CSn3O8 (R3m)

This crystal was built from GeSi3O8 (R3m; itself made from SiO2 by substitution) by replacing Ge by C, then replacing Si by Sn.

Our DFT code relaxed the cell in PBEsol, with our DFT code's soft PAW datasets, plane waves to 420 eV, Gaussian smearing of 0.02 eV. That geometry also served for the hybrid PBE0@PBE (GPAW). A copy was also relaxed with the machine-learned potential SevenNet-l3i5+D3(BJ).

Computing times, on virtual CPUs of a shared Intel Xeon (Granite Rapids) server
Method | k-points | One run
PBEsol (our DFT code) | 5×5×5 | 1.7 min on 1 CPU
r2SCAN (our DFT code) | 5×5×5 | 54 s on 1 CPU
PBE0@PBE (GPAW) | 3×3×3 | not given
SevenNet-l3i5+D3(BJ) | n/a | under 1 s on 1 CPU
One run is the wall time to compute the 12-atom cell from scratch, at fixed geometry with those k-points, plus any analysis of its bands, orbitals and charges, which differs between methods.

A machine-learned potential finds that this structure, once disturbed, distorts and gains at least 293 meV per atom. The formation energy's elemental references include diamond-cubic C.

data_CSn3O8
_symmetry_space_group_name_H-M 'R3m'
_symmetry_Int_Tables_number 160
_cell_length_a 5.753
_cell_length_b 5.753
_cell_length_c 28.388
_cell_angle_alpha 90
_cell_angle_beta 90
_cell_angle_gamma 120
loop_
_atom_site_label
_atom_site_fract_x
_atom_site_fract_y
_atom_site_fract_z
O1 0 0 0.6746
O2 0.3464 0.1732 0.1099
O3 0 0 0.2029
O4 0.1312 0.2624 0.27
Sn1 0 0 0.135
Sn2 0 0 0.741
Sn3 0 0 0.6069
C1 0 0 0.2499

Sn has 4 O at 1.87 to 2.02 Å; C has 4 O at 1.34 to 1.43 Å.

Method | Band gap (eV) | Formation energy (eV/atom) | Volume per atom (Å³) | Harmonic-mean electron mass (m_e)
PBEsol | 0.46 | −0.979 | 22.60 | 0.341
PBE0@PBE | 2.91 | n/a | n/a | n/a
SevenNet-l3i5+D3(BJ) | n/a | −0.945 | 23.03 | n/a

In PBEsol the gap is direct; the valence edge is mainly O p; the conduction edge is mainly Sn s and O p.

At 0 K, SevenNet-l3i5+D3(BJ) finds it unstable, with imaginary vibration at the zone centre (down to 209i cm⁻¹).